Relaxed structures: Ta2WTiC4

One point defect at a time was put into Ta2WTiC4: C vacancy (next to 2 Ta, 2 Ti and 2 W); Ti vacancy; Ta-on-W antisite. The perfect cell has 32 atoms. Its lattice was held, and the atoms relaxed.

Ta2WTiC4 (Cmmm), relaxed in PBEsol:
{"group": "Cmmm", "cell": {"a": 6.199, "b": 8.752, "c": 3.098}, "sites": [["C", "4g", 0.2491, 0.5, 0], ["C", "4j", 0, 0.2514, 0.5], ["Ta", "4e", 0.25, 0.25, 0], ["Ti", "2c", 0, 0.5, 0.5], ["W", "2d", 0, 0, 0.5]]}

A neutral C vacancy (next to 2 Ta, 2 Ti and 2 W) in Ta2WTiC4 (Cmmm), 32-atom cell, relaxed in r2SCAN:
{"group": "Imm2", "cell": {"a": 8.799, "b": 12.457, "c": 6.235}, "sites": [["C", "2a", 0, 0, 0.251], ["C", "2b", 0, 0.5, 0.2522], ["C", "2b", 0, 0.5, 0.7553], ["C", "4d", 0, 0.248, 0.7467], ["C", "4d", 0, 0.2487, 0.2518], ["C", "8e", 0.2481, 0.1247, 0.5003], ["C", "8e", 0.2494, 0.3759, 0.4989], ["Ta", "4c", 0.2355, 0.5, 0.2481], ["Ta", "4c", 0.2434, 0, 0.248], ["Ta", "8e", 0.2473, 0.2493, 0.75], ["Ti", "4d", 0, 0.1316, 0.4864], ["Ti", "4d", 0, 0.3738, 0.5088], ["W", "4d", 0, 0.1295, 0.0092], ["W", "4d", 0, 0.3696, 0.9988]]}

A neutral C vacancy (next to 2 Ta, 2 Ti and 2 W) in Ta2WTiC4 (Cmmm), 32-atom cell, relaxed in PBEsol:
{"group": "Imm2", "cell": {"a": 8.752, "b": 12.392, "c": 6.199}, "sites": [["C", "2a", 0, 0, 0.251], ["C", "2b", 0, 0.5, 0.2522], ["C", "2b", 0, 0.5, 0.7546], ["C", "4d", 0, 0.248, 0.747], ["C", "4d", 0, 0.2489, 0.2522], ["C", "8e", 0.248, 0.1247, 0.5002], ["C", "8e", 0.2495, 0.3758, 0.4989], ["Ta", "4c", 0.2368, 0.5, 0.2487], ["Ta", "4c", 0.2442, 0, 0.2487], ["Ta", "8e", 0.2477, 0.2493, 0.7496], ["Ti", "4d", 0, 0.1311, 0.487], ["Ti", "4d", 0, 0.3736, 0.5072], ["W", "4d", 0, 0.1293, 0.0097], ["W", "4d", 0, 0.3705, 0.9986]]}

A neutral Ti vacancy in Ta2WTiC4 (Cmmm), 32-atom cell, relaxed in r2SCAN:
{"group": "Immm", "cell": {"a": 6.235, "b": 8.799, "c": 12.457}, "sites": [["C", "4g", 0, 0.2502, 0], ["C", "4h", 0, 0.2497, 0.5], ["C", "8l", 0, 0.2494, 0.2493], ["C", "8m", 0.2408, 0, 0.3712], ["C", "8m", 0.2479, 0.5, 0.3758], ["Ta", "16o", 0.2469, 0.257, 0.1226], ["Ti", "2b", 0, 0.5, 0.5], ["Ti", "4j", 0, 0.5, 0.2497], ["W", "2a", 0, 0, 0], ["W", "2c", 0, 0, 0.5], ["W", "4i", 0, 0, 0.2402]]}

A neutral Ti vacancy in Ta2WTiC4 (Cmmm), 32-atom cell, relaxed in PBEsol:
{"group": "Immm", "cell": {"a": 6.199, "b": 8.752, "c": 12.392}, "sites": [["C", "4g", 0, 0.2508, 0], ["C", "4h", 0, 0.25, 0.5], ["C", "8l", 0, 0.2498, 0.2496], ["C", "8m", 0.2425, 0, 0.3722], ["C", "8m", 0.2479, 0.5, 0.3759], ["Ta", "16o", 0.2472, 0.2555, 0.1231], ["Ti", "2b", 0, 0.5, 0.5], ["Ti", "4j", 0, 0.5, 0.2497], ["W", "2a", 0, 0, 0], ["W", "2c", 0, 0, 0.5], ["W", "4i", 0, 0, 0.2423]]}

A neutral Ta-on-W antisite in Ta2WTiC4 (Cmmm), 32-atom cell, relaxed in r2SCAN:
{"group": "Immm", "cell": {"a": 6.235, "b": 8.799, "c": 12.457}, "sites": [["C", "4g", 0, 0.2513, 0], ["C", "4h", 0, 0.2508, 0.5], ["C", "8l", 0, 0.252, 0.2502], ["C", "8m", 0.2477, 0.5, 0.3756], ["C", "8m", 0.2489, 0.5, 0.1256], ["Ta", "2c", 0, 0, 0.5], ["Ta", "16o", 0.2488, 0.2476, 0.1256], ["Ti", "2b", 0, 0.5, 0.5], ["Ti", "2d", 0, 0.5, 0], ["Ti", "4j", 0, 0.5, 0.2495], ["W", "2a", 0, 0, 0], ["W", "4i", 0, 0, 0.2474]]}

A neutral Ta-on-W antisite in Ta2WTiC4 (Cmmm), 32-atom cell, relaxed in PBEsol:
{"group": "Immm", "cell": {"a": 6.199, "b": 8.752, "c": 12.392}, "sites": [["C", "4g", 0, 0.2511, 0], ["C", "4h", 0, 0.2515, 0.5], ["C", "8l", 0, 0.2518, 0.2501], ["C", "8m", 0.2481, 0.5, 0.3756], ["C", "8m", 0.2481, 0.5, 0.1259], ["Ta", "2c", 0, 0, 0.5], ["Ta", "16o", 0.2492, 0.2485, 0.1254], ["Ti", "2b", 0, 0.5, 0.5], ["Ti", "2d", 0, 0.5, 0], ["Ti", "4j", 0, 0.5, 0.2501], ["W", "2a", 0, 0, 0], ["W", "4i", 0, 0, 0.2483]]}
